Relaxed structures: Sc6As3TeSe2

In Sc6As3TeSe2, every As atom was replaced by P or Bi. Each began in the structure of Sc6As3TeSe2, and the atoms and the lattice relaxed within its symmetry.

Sc6As3TeSe2 (C2/m), relaxed in TM (VASP):
{"group": "C2/m", "cell": {"a": 6.733, "b": 11.65, "c": 6.801, "beta": 109.31}, "sites": [["As", "2a", 0, 0, 0], ["As", "4g", 0, 0.3393, 0], ["Sc", "4i", 0.2413, 0, 0.7661], ["Sc", "8j", 0.2359, 0.1736, 0.2264], ["Se", "4h", 0, 0.1681, 0.5], ["Te", "2d", 0, 0.5, 0.5]]}

Sc6As3TeSe2 (C2/m), relaxed in r2SCAN+D3(BJ)-ATM+SOC (our DFT code):
{"group": "C2/m", "cell": {"a": 6.741, "b": 11.662, "c": 6.806, "beta": 109.31}, "sites": [["As", "2a", 0, 0, 0], ["As", "4g", 0, 0.3379, 0], ["Sc", "4i", 0.2435, 0, 0.7684], ["Sc", "8j", 0.2364, 0.1728, 0.2271], ["Se", "4h", 0, 0.1676, 0.5], ["Te", "2d", 0, 0.5, 0.5]]}

Sc6P3TeSe2 (C2/m), relaxed in PBEsol (our DFT code):
{"group": "C2/m", "cell": {"a": 6.557, "b": 11.349, "c": 6.706, "beta": 109.05}, "sites": [["P", "2a", 0, 0, 0], ["P", "4g", 0, 0.3376, 0], ["Sc", "4i", 0.2474, 0, 0.7772], ["Sc", "8j", 0.234, 0.1724, 0.2191], ["Se", "4h", 0, 0.1676, 0.5], ["Te", "2d", 0, 0.5, 0.5]]}

Sc6P3TeSe2 (C2/m), relaxed in TM (VASP):
{"group": "C2/m", "cell": {"a": 6.601, "b": 11.423, "c": 6.752, "beta": 109.07}, "sites": [["P", "2a", 0, 0, 0], ["P", "4g", 0, 0.338, 0], ["Sc", "4i", 0.2466, 0, 0.7775], ["Sc", "8j", 0.2337, 0.1727, 0.2182], ["Se", "4h", 0, 0.1676, 0.5], ["Te", "2d", 0, 0.5, 0.5]]}

Sc6P3TeSe2 (C2/m), relaxed in r2SCAN+D3(BJ)-ATM+SOC (our DFT code):
{"group": "C2/m", "cell": {"a": 6.611, "b": 11.44, "c": 6.754, "beta": 109.07}, "sites": [["P", "2a", 0, 0, 0], ["P", "4g", 0, 0.337, 0], ["Sc", "4i", 0.2484, 0, 0.7786], ["Sc", "8j", 0.2341, 0.1722, 0.2188], ["Se", "4h", 0, 0.1673, 0.5], ["Te", "2d", 0, 0.5, 0.5]]}

Sc6Bi3TeSe2 (C2/m), relaxed in PBEsol (our DFT code):
{"group": "C2/m", "cell": {"a": 6.992, "b": 12.089, "c": 7.081, "beta": 109.19}, "sites": [["Bi", "2a", 0, 0, 0], ["Bi", "4g", 0, 0.3422, 0], ["Sc", "4i", 0.2213, 0, 0.721], ["Sc", "8j", 0.2461, 0.1755, 0.2661], ["Se", "4h", 0, 0.1691, 0.5], ["Te", "2d", 0, 0.5, 0.5]]}

Sc6Bi3TeSe2 (C2/m), relaxed in TM (VASP):
{"group": "C2/m", "cell": {"a": 7.028, "b": 12.151, "c": 7.121, "beta": 109.17}, "sites": [["Bi", "2a", 0, 0, 0], ["Bi", "4g", 0, 0.3435, 0], ["Sc", "4i", 0.2207, 0, 0.72], ["Sc", "8j", 0.245, 0.176, 0.2639], ["Se", "4h", 0, 0.1696, 0.5], ["Te", "2d", 0, 0.5, 0.5]]}

Sc6Bi3TeSe2 (C2/m), relaxed in r2SCAN+D3(BJ)-ATM+SOC (our DFT code):
{"group": "C2/m", "cell": {"a": 7.054, "b": 12.201, "c": 7.103, "beta": 109.35}, "sites": [["Bi", "2a", 0, 0, 0], ["Bi", "4g", 0, 0.3406, 0], ["Sc", "4i", 0.2246, 0, 0.7265], ["Sc", "8j", 0.2459, 0.175, 0.2632], ["Se", "4h", 0, 0.1684, 0.5], ["Te", "2d", 0, 0.5, 0.5]]}

Sc6Bi3TeSe2 (C2/m), relaxed in HSE06 (our DFT code):
{"group": "C2/m", "cell": {"a": 7.077, "b": 12.238, "c": 7.109, "beta": 109.37}, "sites": [["Bi", "2a", 0, 0, 0], ["Bi", "4g", 0, 0.3412, 0], ["Sc", "4i", 0.224, 0, 0.7259], ["Sc", "8j", 0.2457, 0.1752, 0.2625], ["Se", "4h", 0, 0.1687, 0.5], ["Te", "2d", 0, 0.5, 0.5]]}

Sc6P3TeSe2 (C2/m), held on the lattice of Sc6As3TeSe2, relaxed in r2SCAN (our DFT code):
{"group": "C2/m", "cell": {"a": 6.77, "b": 11.718, "c": 6.841, "beta": 109.29}, "sites": [["P", "2a", 0, 0, 0], ["P", "4g", 0, 0.3364, 0], ["Sc", "4i", 0.2496, 0, 0.7813], ["Sc", "8j", 0.2336, 0.1722, 0.2173], ["Se", "4h", 0, 0.1671, 0.5], ["Te", "2d", 0, 0.5, 0.5]]}

Sc6P3TeSe2 (C2/m), held on the lattice of Sc6As3TeSe2, relaxed in PBEsol (our DFT code):
{"group": "C2/m", "cell": {"a": 6.692, "b": 11.578, "c": 6.752, "beta": 109.32}, "sites": [["P", "2a", 0, 0, 0], ["P", "4g", 0, 0.3371, 0], ["Sc", "4i", 0.2483, 0, 0.7794], ["Sc", "8j", 0.2336, 0.1724, 0.2181], ["Se", "4h", 0, 0.1674, 0.5], ["Te", "2d", 0, 0.5, 0.5]]}

Sc6P3TeSe2 (C2/m), held on the lattice of Sc6As3TeSe2, relaxed in TM (VASP):
{"group": "C2/m", "cell": {"a": 6.732, "b": 11.648, "c": 6.803, "beta": 109.33}, "sites": [["P", "2a", 0, 0, 0], ["P", "4g", 0, 0.3372, 0], ["Sc", "4i", 0.2489, 0, 0.7799], ["Sc", "8j", 0.2335, 0.1723, 0.2171], ["Se", "4h", 0, 0.1673, 0.5], ["Te", "2d", 0, 0.5, 0.5]]}

Sc6P3TeSe2 (C2/m), held on the lattice of Sc6As3TeSe2, relaxed in r2SCAN+D3(BJ)-ATM+SOC (our DFT code):
{"group": "C2/m", "cell": {"a": 6.741, "b": 11.662, "c": 6.806, "beta": 109.31}, "sites": [["P", "2a", 0, 0, 0], ["P", "4g", 0, 0.3365, 0], ["Sc", "4i", 0.2492, 0, 0.7806], ["Sc", "8j", 0.2338, 0.1722, 0.2178], ["Se", "4h", 0, 0.1672, 0.5], ["Te", "2d", 0, 0.5, 0.5]]}
